Relaxed structures: ZrTi5N6

In ZrTi5N6, every Zr atom was replaced by Mo or Hf. Each began in the structure of ZrTi5N6, and the atoms and the lattice relaxed within its symmetry.

ZrTi5N6 (P4/mmm), relaxed in vdW-DF3-opt1 (Quantum ESPRESSO):
{"group": "P4/mmm", "cell": {"a": 3.039, "c": 12.845}, "sites": [["N", "1b", 0, 0, 0.5], ["N", "1c", 0.5, 0.5, 0], ["N", "2g", 0, 0, 0.1744], ["N", "2h", 0.5, 0.5, 0.3375], ["Ti", "1d", 0.5, 0.5, 0.5], ["Ti", "2g", 0, 0, 0.3367], ["Ti", "2h", 0.5, 0.5, 0.1773], ["Zr", "1a", 0, 0, 0]]}

ZrTi5N6 (P4/mmm), relaxed in vdW-DF-cx (VASP):
{"group": "P4/mmm", "cell": {"a": 3.04, "c": 12.852}, "sites": [["N", "1b", 0, 0, 0.5], ["N", "1c", 0.5, 0.5, 0], ["N", "2g", 0, 0, 0.1738], ["N", "2h", 0.5, 0.5, 0.3375], ["Ti", "1d", 0.5, 0.5, 0.5], ["Ti", "2g", 0, 0, 0.3364], ["Ti", "2h", 0.5, 0.5, 0.1772], ["Zr", "1a", 0, 0, 0]]}

ZrTi5N6 (P4/mmm), relaxed in r2SCAN+SOC (our DFT code):
{"group": "P4/mmm", "cell": {"a": 3.051, "c": 12.9}, "sites": [["N", "1b", 0, 0, 0.5], ["N", "1c", 0.5, 0.5, 0], ["N", "2g", 0, 0, 0.1739], ["N", "2h", 0.5, 0.5, 0.3381], ["Ti", "1d", 0.5, 0.5, 0.5], ["Ti", "2g", 0, 0, 0.3364], ["Ti", "2h", 0.5, 0.5, 0.1788], ["Zr", "1a", 0, 0, 0]]}

ZrTi5N6 (P4/mmm), relaxed in HSE06 (our DFT code):
{"group": "P4/mmm", "cell": {"a": 3.029, "c": 12.855}, "sites": [["N", "1b", 0, 0, 0.5], ["N", "1c", 0.5, 0.5, 0], ["N", "2g", 0, 0, 0.1736], ["N", "2h", 0.5, 0.5, 0.3385], ["Ti", "1d", 0.5, 0.5, 0.5], ["Ti", "2g", 0, 0, 0.3356], ["Ti", "2h", 0.5, 0.5, 0.1785], ["Zr", "1a", 0, 0, 0]]}

MoTi5N6 (P4/mmm), unstable to distortion according to a learned potential, relaxed in PBEsol (our DFT code):
{"group": "P4/mmm", "cell": {"a": 2.985, "c": 12.641}, "sites": [["Mo", "1a", 0, 0, 0], ["N", "1b", 0, 0, 0.5], ["N", "1c", 0.5, 0.5, 0], ["N", "2g", 0, 0, 0.1702], ["N", "2h", 0.5, 0.5, 0.3333], ["Ti", "1d", 0.5, 0.5, 0.5], ["Ti", "2g", 0, 0, 0.3356], ["Ti", "2h", 0.5, 0.5, 0.1668]]}

MoTi5N6 (P4/mmm), unstable to distortion according to a learned potential, relaxed in r2SCAN+SOC (our DFT code):
{"group": "P4/mmm", "cell": {"a": 3.006, "c": 12.733}, "sites": [["Mo", "1a", 0, 0, 0], ["N", "1b", 0, 0, 0.5], ["N", "1c", 0.5, 0.5, 0], ["N", "2g", 0, 0, 0.1706], ["N", "2h", 0.5, 0.5, 0.3332], ["Ti", "1d", 0.5, 0.5, 0.5], ["Ti", "2g", 0, 0, 0.3357], ["Ti", "2h", 0.5, 0.5, 0.1659]]}

MoTi5N6 (P4/mmm), unstable to distortion according to a learned potential, relaxed in HSE06 (our DFT code):
{"group": "P4/mmm", "cell": {"a": 2.983, "c": 12.683}, "sites": [["Mo", "1a", 0, 0, 0], ["N", "1b", 0, 0, 0.5], ["N", "1c", 0.5, 0.5, 0], ["N", "2g", 0, 0, 0.1714], ["N", "2h", 0.5, 0.5, 0.3327], ["Ti", "1d", 0.5, 0.5, 0.5], ["Ti", "2g", 0, 0, 0.3363], ["Ti", "2h", 0.5, 0.5, 0.1635]]}

HfTi5N6 (P4/mmm), relaxed in vdW-DF3-opt1 (Quantum ESPRESSO):
{"group": "P4/mmm", "cell": {"a": 3.029, "c": 12.823}, "sites": [["Hf", "1a", 0, 0, 0], ["N", "1b", 0, 0, 0.5], ["N", "1c", 0.5, 0.5, 0], ["N", "2g", 0, 0, 0.1717], ["N", "2h", 0.5, 0.5, 0.338], ["Ti", "1d", 0.5, 0.5, 0.5], ["Ti", "2g", 0, 0, 0.3355], ["Ti", "2h", 0.5, 0.5, 0.1781]]}

HfTi5N6 (P4/mmm), relaxed in vdW-DF-cx (VASP):
{"group": "P4/mmm", "cell": {"a": 3.031, "c": 12.83}, "sites": [["Hf", "1a", 0, 0, 0], ["N", "1b", 0, 0, 0.5], ["N", "1c", 0.5, 0.5, 0], ["N", "2g", 0, 0, 0.1712], ["N", "2h", 0.5, 0.5, 0.3379], ["Ti", "1d", 0.5, 0.5, 0.5], ["Ti", "2g", 0, 0, 0.3352], ["Ti", "2h", 0.5, 0.5, 0.178]]}

HfTi5N6 (P4/mmm), relaxed in r2SCAN+SOC (our DFT code):
{"group": "P4/mmm", "cell": {"a": 3.04, "c": 12.882}, "sites": [["Hf", "1a", 0, 0, 0], ["N", "1b", 0, 0, 0.5], ["N", "1c", 0.5, 0.5, 0], ["N", "2g", 0, 0, 0.1712], ["N", "2h", 0.5, 0.5, 0.3384], ["Ti", "1d", 0.5, 0.5, 0.5], ["Ti", "2g", 0, 0, 0.3354], ["Ti", "2h", 0.5, 0.5, 0.1793]]}

HfTi5N6 (P4/mmm), relaxed in HSE06 (our DFT code):
{"group": "P4/mmm", "cell": {"a": 3.023, "c": 12.847}, "sites": [["Hf", "1a", 0, 0, 0], ["N", "1b", 0, 0, 0.5], ["N", "1c", 0.5, 0.5, 0], ["N", "2g", 0, 0, 0.1714], ["N", "2h", 0.5, 0.5, 0.3393], ["Ti", "1d", 0.5, 0.5, 0.5], ["Ti", "2g", 0, 0, 0.3346], ["Ti", "2h", 0.5, 0.5, 0.18]]}

MoTi5N6 (P4/mmm), held on the lattice of ZrTi5N6, relaxed in r2SCAN (our DFT code):
{"group": "P4/mmm", "cell": {"a": 3.051, "c": 12.9}, "sites": [["Mo", "1a", 0, 0, 0], ["N", "1b", 0, 0, 0.5], ["N", "1c", 0.5, 0.5, 0], ["N", "2g", 0, 0, 0.1705], ["N", "2h", 0.5, 0.5, 0.3332], ["Ti", "1d", 0.5, 0.5, 0.5], ["Ti", "2g", 0, 0, 0.3357], ["Ti", "2h", 0.5, 0.5, 0.1654]]}

MoTi5N6 (P4/mmm), held on the lattice of ZrTi5N6, relaxed in PBEsol (our DFT code):
{"group": "P4/mmm", "cell": {"a": 3.03, "c": 12.804}, "sites": [["Mo", "1a", 0, 0, 0], ["N", "1b", 0, 0, 0.5], ["N", "1c", 0.5, 0.5, 0], ["N", "2g", 0, 0, 0.1699], ["N", "2h", 0.5, 0.5, 0.3332], ["Ti", "1d", 0.5, 0.5, 0.5], ["Ti", "2g", 0, 0, 0.3355], ["Ti", "2h", 0.5, 0.5, 0.1664]]}

MoTi5N6 (P4/mmm), held on the lattice of ZrTi5N6, relaxed in r2SCAN+SOC (our DFT code):
{"group": "P4/mmm", "cell": {"a": 3.051, "c": 12.9}, "sites": [["Mo", "1a", 0, 0, 0], ["N", "1b", 0, 0, 0.5], ["N", "1c", 0.5, 0.5, 0], ["N", "2g", 0, 0, 0.1705], ["N", "2h", 0.5, 0.5, 0.3332], ["Ti", "1d", 0.5, 0.5, 0.5], ["Ti", "2g", 0, 0, 0.3357], ["Ti", "2h", 0.5, 0.5, 0.1654]]}

MoTi5N6 (P4/mmm), held on the lattice of ZrTi5N6, relaxed in HSE06 (our DFT code):
{"group": "P4/mmm", "cell": {"a": 3.029, "c": 12.853}, "sites": [["Mo", "1a", 0, 0, 0], ["N", "1b", 0, 0, 0.5], ["N", "1c", 0.5, 0.5, 0], ["N", "2g", 0, 0, 0.1713], ["N", "2h", 0.5, 0.5, 0.3328], ["Ti", "1d", 0.5, 0.5, 0.5], ["Ti", "2g", 0, 0, 0.3366], ["Ti", "2h", 0.5, 0.5, 0.1627]]}
